MoSeTe (Pmmn)

This crystal was modelled from MoSeTe (Pm; itself made from MoTe2 by substitution) by rearranging the Se and Te atoms into a pattern of space group P21/m.

Method
Structure relaxed by rev-vdW-DF2 in the program VASP. Also run on that structure: the hybrid HSE06@PBE (GPAW) and r2SCAN (VASP).

Computing times, on virtual CPUs of a shared server
Method | k-points | One run
rev-vdW-DF2 (VASP) | 4×7×2 | not given
r2SCAN (VASP) | 4×7×2 | not given
HSE06@PBE (GPAW) | 3×4×1 | 3.3 min on 2 CPUs
One run is the wall time to compute the 12-atom cell from scratch, at fixed geometry with those k-points, plus any analysis of its bands, orbitals and charges, which differs between methods.

The HSE06@PBE k-mesh misses a band edge, which was reached by a step of 0.19 eV along the rev-vdW-DF2 bands. Spin-orbit coupling is left out of the properties listed below, though the crystal holds Te.

Structure
The crystal is orthorhombic (Pmmn). Its primitive cell in POSCAR format:
MoSeTe
1.0
5.9112 -0.004 -0.0003
0.0023 3.4194 0
0.0008 0 13.7165
Se Te Mo
4 4 4
Direct
0.3449 0 0.6362
0.3449 0 0.8794
0.1566 0.5 0.1362
0.1566 0.5 0.3794
0.6525 0 0.1244
0.849 0.5 0.8911
0.849 0.5 0.6244
0.6525 0 0.3911
0.3106 0 0.2578
0.1909 0.5 0.7578
0.8321 0.5 0.2578
0.6694 0 0.7578

Stability
At 0 K, rev-vdW-DF2 finds no imaginary vibration at the zone centre.

Properties
Band gap (eV): rev-vdW-DF2 gives 0.73, HSE06@PBE gives 1.16, r2SCAN gives 0.88
Formation energy (eV/atom): rev-vdW-DF2 gives −0.457
Volume per atom (Å³): rev-vdW-DF2 gives 23.10
Harmonic-mean hole mass (m_e): rev-vdW-DF2 gives 1.48, r2SCAN gives 1.35

In rev-vdW-DF2 the gap is indirect; the valence edge is mainly Mo d; the conduction edge is mainly Mo d.